Relaxed structures: MoB2

The amount of Pd in MoB2 was varied, by putting it in place of one Mo atom in cells of 72, 48 and 24 atoms. In each cell the atoms and the lattice relaxed.

MoB2 (P6/mmm), relaxed in rSCAN (VASP):
{"group": "P6/mmm", "cell": {"a": 3.015, "c": 3.326}, "sites": [["B", "2d", "1/3", "2/3", 0.5], ["Mo", "1a", 0, 0, 0]]}

Pd substituting for Mo in MoB2 (P6/mmm), 4.17% Pd, relaxed in r2SCAN (our DFT code):
{"group": "R-3m", "cell": {"a": 10.51, "c": 19.845}, "sites": [["B", "36i", 0.0002, 0.337, 0.75], ["B", "36i", 0.0003, 0.1678, 0.2495], ["B", "36i", 0.002, 0.168, 0.085], ["B", "36i", 0.0022, 0.1671, 0.5847], ["Mo", "3b", 0, 0, 0.5], ["Mo", "6c", 0, 0, 0.1672], ["Mo", "6c", 0, 0, 0.3288], ["Mo", "9d", 0, 0.5, 0.5], ["Mo", "9e", 0, 0.5, 0], ["Mo", "18h", 0.0002, 0.5001, 0.158], ["Mo", "18h", 0.0068, 0.5034, 0.3388], ["Pd", "3a", 0, 0, 0]]}

Pd substituting for Mo in MoB2 (P6/mmm), 4.17% Pd, relaxed in PBEsol (our DFT code):
{"group": "R-3m", "cell": {"a": 10.486, "c": 19.656}, "sites": [["B", "36i", 0.0002, 0.336, 0.75], ["B", "36i", 0.0003, 0.1668, 0.2496], ["B", "36i", 0.0016, 0.1679, 0.0845], ["B", "36i", 0.0017, 0.1675, 0.584], ["Mo", "3b", 0, 0, 0.5], ["Mo", "6c", 0, 0, 0.1657], ["Mo", "6c", 0, 0, 0.3328], ["Mo", "9d", 0, 0.5, 0.5], ["Mo", "9e", 0, 0.5, 0], ["Mo", "18h", 0.0006, 0.5003, 0.1601], ["Mo", "18h", 0.0052, 0.5026, 0.3381], ["Pd", "3a", 0, 0, 0]]}

Pd substituting for Mo in MoB2 (P6/mmm), 4.17% Pd, relaxed in HSE12 (our DFT code):
{"group": "R-3m", "cell": {"a": 10.527, "c": 19.445}, "sites": [["B", "36i", 0.0003, 0.3382, 0.25], ["B", "36i", 0.0008, 0.1696, 0.2488], ["B", "36i", 0.0027, 0.1684, 0.0857], ["B", "36i", 0.0028, 0.1669, 0.5859], ["Mo", "3b", 0, 0, 0.5], ["Mo", "6c", 0, 0, 0.1698], ["Mo", "6c", 0, 0, 0.3234], ["Mo", "9d", 0, 0.5, 0.5], ["Mo", "9e", 0, 0.5, 0], ["Mo", "18h", 0.002, 0.501, 0.1571], ["Mo", "18h", 0.0052, 0.5026, 0.3416], ["Pd", "3a", 0, 0, 0]]}

Pd substituting for Mo in MoB2 (P6/mmm), 4.17% Pd, relaxed in HSE06 (our DFT code):
{"group": "R-3m", "cell": {"a": 10.532, "c": 19.498}, "sites": [["B", "36i", 0.0003, 0.3381, 0.25], ["B", "36i", 0.0009, 0.1696, 0.2488], ["B", "36i", 0.0026, 0.1684, 0.0857], ["B", "36i", 0.0027, 0.1668, 0.5858], ["Mo", "3b", 0, 0, 0.5], ["Mo", "6c", 0, 0, 0.1701], ["Mo", "6c", 0, 0, 0.3241], ["Mo", "9d", 0, 0.5, 0.5], ["Mo", "9e", 0, 0.5, 0], ["Mo", "18h", 0.0024, 0.5012, 0.1577], ["Mo", "18h", 0.0053, 0.5027, 0.3415], ["Pd", "3a", 0, 0, 0]]}

Pd substituting for Mo in MoB2 (P6/mmm), 6.25% Pd, relaxed in r2SCAN (our DFT code):
{"group": "Fmm2", "cell": {"a": 10.451, "b": 12.077, "c": 13.374}, "sites": [["B", "8d", 0.1672, 0, 0.8718], ["B", "8d", 0.1675, 0, 0.1278], ["B", "8d", 0.1675, 0, 0.626], ["B", "8d", 0.1678, 0, 0.3731], ["B", "16e", 0.0832, 0.125, 0.8742], ["B", "16e", 0.0834, 0.1251, 0.1255], ["B", "16e", 0.0835, 0.1248, 0.3732], ["B", "16e", 0.0835, 0.1244, 0.6259], ["B", "16e", 0.1663, 0.2496, 0.8757], ["B", "16e", 0.1665, 0.2498, 0.1235], ["Mo", "4a", 0, 0, 0.2545], ["Mo", "4a", 0, 0, 0.4984], ["Mo", "4a", 0, 0, 0.7453], ["Mo", "8c", 0, 0.2412, 0.5001], ["Mo", "8c", 0, 0.2499, 0.2492], ["Mo", "16e", 0.2418, 0.1231, 0.4996], ["Mo", "16e", 0.2497, 0.1322, 0.2497], ["Pd", "4a", 0, 0, 0.0011]]}

Pd substituting for Mo in MoB2 (P6/mmm), 6.25% Pd, relaxed in PBEsol (our DFT code):
{"group": "Fmm2", "cell": {"a": 10.442, "b": 12.064, "c": 13.213}, "sites": [["B", "8d", 0.1673, 0, 0.3734], ["B", "8d", 0.1674, 0, 0.6259], ["B", "8d", 0.1675, 0, 0.8721], ["B", "8d", 0.1676, 0, 0.1273], ["B", "16e", 0.0833, 0.1246, 0.3734], ["B", "16e", 0.0834, 0.1251, 0.8742], ["B", "16e", 0.0834, 0.1245, 0.626], ["B", "16e", 0.0835, 0.125, 0.1251], ["B", "16e", 0.1663, 0.2498, 0.8757], ["B", "16e", 0.1665, 0.2499, 0.1238], ["Mo", "4a", 0, 0, 0.2521], ["Mo", "4a", 0, 0, 0.4995], ["Mo", "4a", 0, 0, 0.7472], ["Mo", "8c", 0, 0.2428, 0.5001], ["Mo", "8c", 0, 0.25, 0.2493], ["Mo", "16e", 0.2436, 0.1238, 0.4995], ["Mo", "16e", 0.2499, 0.1311, 0.2499], ["Pd", "4a", 0, 0, 0.9996]]}

Pd substituting for Mo in MoB2 (P6/mmm), 6.25% Pd, relaxed in HSE12 (our DFT code):
{"group": "Fmm2", "cell": {"a": 10.415, "b": 12.036, "c": 13.227}, "sites": [["B", "8d", 0.1673, 0, 0.8713], ["B", "8d", 0.1677, 0, 0.1283], ["B", "8d", 0.1678, 0, 0.626], ["B", "8d", 0.1682, 0, 0.3729], ["B", "16e", 0.0832, 0.1248, 0.8743], ["B", "16e", 0.0836, 0.1244, 0.626], ["B", "16e", 0.0836, 0.1252, 0.1255], ["B", "16e", 0.0836, 0.1248, 0.3731], ["B", "16e", 0.1663, 0.2496, 0.8758], ["B", "16e", 0.1665, 0.2499, 0.1234], ["Mo", "4a", 0, 0, 0.2568], ["Mo", "4a", 0, 0, 0.4978], ["Mo", "4a", 0, 0, 0.7428], ["Mo", "8c", 0, 0.2402, 0.5], ["Mo", "8c", 0, 0.2498, 0.2492], ["Mo", "16e", 0.2405, 0.1229, 0.4995], ["Mo", "16e", 0.2492, 0.1333, 0.2498], ["Pd", "4a", 0, 0, 0.0024]]}

Pd substituting for Mo in MoB2 (P6/mmm), 6.25% Pd, relaxed in HSE06 (our DFT code):
{"group": "Fmm2", "cell": {"a": 10.426, "b": 12.049, "c": 13.251}, "sites": [["B", "8d", 0.1674, 0, 0.8715], ["B", "8d", 0.1677, 0, 0.626], ["B", "8d", 0.1677, 0, 0.1281], ["B", "8d", 0.168, 0, 0.373], ["B", "16e", 0.0833, 0.1249, 0.8742], ["B", "16e", 0.0835, 0.1244, 0.626], ["B", "16e", 0.0835, 0.1248, 0.3732], ["B", "16e", 0.0836, 0.1252, 0.1254], ["B", "16e", 0.1663, 0.2497, 0.8758], ["B", "16e", 0.1665, 0.2499, 0.1235], ["Mo", "4a", 0, 0, 0.2559], ["Mo", "4a", 0, 0, 0.4981], ["Mo", "4a", 0, 0, 0.7439], ["Mo", "8c", 0, 0.2407, 0.5001], ["Mo", "8c", 0, 0.2498, 0.2493], ["Mo", "16e", 0.241, 0.1231, 0.4996], ["Mo", "16e", 0.2494, 0.1329, 0.2497], ["Pd", "4a", 0, 0, 0.0017]]}

Pd substituting for Mo in MoB2 (P6/mmm), 12.5% Pd, relaxed in r2SCAN (our DFT code):
{"group": "P6mm", "cell": {"a": 6.137, "c": 6.57}, "sites": [["B", "2b", "1/3", "2/3", 0.2361], ["B", "2b", "1/3", "2/3", 0.7389], ["B", "6e", 0.1635, 0.3269, 0.7498], ["B", "6e", 0.1724, 0.3448, 0.2592], ["Mo", "1a", 0, 0, 0.5112], ["Mo", "3c", 0, 0.5, 0.5052], ["Mo", "3c", 0, 0.5, 0.9634], ["Pd", "1a", 0, 0, 0.0707]]}

Pd substituting for Mo in MoB2 (P6/mmm), 12.5% Pd, relaxed in PBEsol (our DFT code):
{"group": "P6mm", "cell": {"a": 6.11, "c": 6.502}, "sites": [["B", "2b", "1/3", "2/3", 0.2383], ["B", "2b", "1/3", "2/3", 0.7417], ["B", "6e", 0.164, 0.3281, 0.7496], ["B", "6e", 0.1714, 0.3427, 0.2569], ["Mo", "1a", 0, 0, 0.5037], ["Mo", "3c", 0, 0.5, 0.5024], ["Mo", "3c", 0, 0.5, 0.9739], ["Pd", "1a", 0, 0, 0.0602]]}

Pd substituting for Mo in MoB2 (P6/mmm), 12.5% Pd, relaxed in rSCAN (VASP):
{"group": "P6mm", "cell": {"a": 6.121, "c": 6.581}, "sites": [["B", "2b", "1/3", "2/3", 0.2364], ["B", "2b", "1/3", "2/3", 0.7394], ["B", "6e", 0.1637, 0.3274, 0.75], ["B", "6e", 0.172, 0.3441, 0.2588], ["Mo", "1a", 0, 0, 0.509], ["Mo", "3c", 0, 0.5, 0.5037], ["Mo", "3c", 0, 0.5, 0.9672], ["Pd", "1a", 0, 0, 0.0656]]}

Pd substituting for Mo in MoB2 (P6/mmm), 12.5% Pd, relaxed in HSE12 (our DFT code):
{"group": "P6mm", "cell": {"a": 6.122, "c": 6.481}, "sites": [["B", "2b", "1/3", "2/3", 0.2359], ["B", "2b", "1/3", "2/3", 0.7399], ["B", "6e", 0.1633, 0.3266, 0.7501], ["B", "6e", 0.1726, 0.3452, 0.2585], ["Mo", "1a", 0, 0, 0.513], ["Mo", "3c", 0, 0.5, 0.5051], ["Mo", "3c", 0, 0.5, 0.9631], ["Pd", "1a", 0, 0, 0.071]]}

Pd substituting for Mo in MoB2 (P6/mmm), 12.5% Pd, relaxed in HSE06 (our DFT code):
{"group": "P6mm", "cell": {"a": 6.125, "c": 6.496}, "sites": [["B", "2b", "1/3", "2/3", 0.236], ["B", "2b", "1/3", "2/3", 0.7398], ["B", "6e", 0.1634, 0.3268, 0.7502], ["B", "6e", 0.1724, 0.3449, 0.2585], ["Mo", "1a", 0, 0, 0.5116], ["Mo", "3c", 0, 0.5, 0.5049], ["Mo", "3c", 0, 0.5, 0.9643], ["Pd", "1a", 0, 0, 0.0695]]}
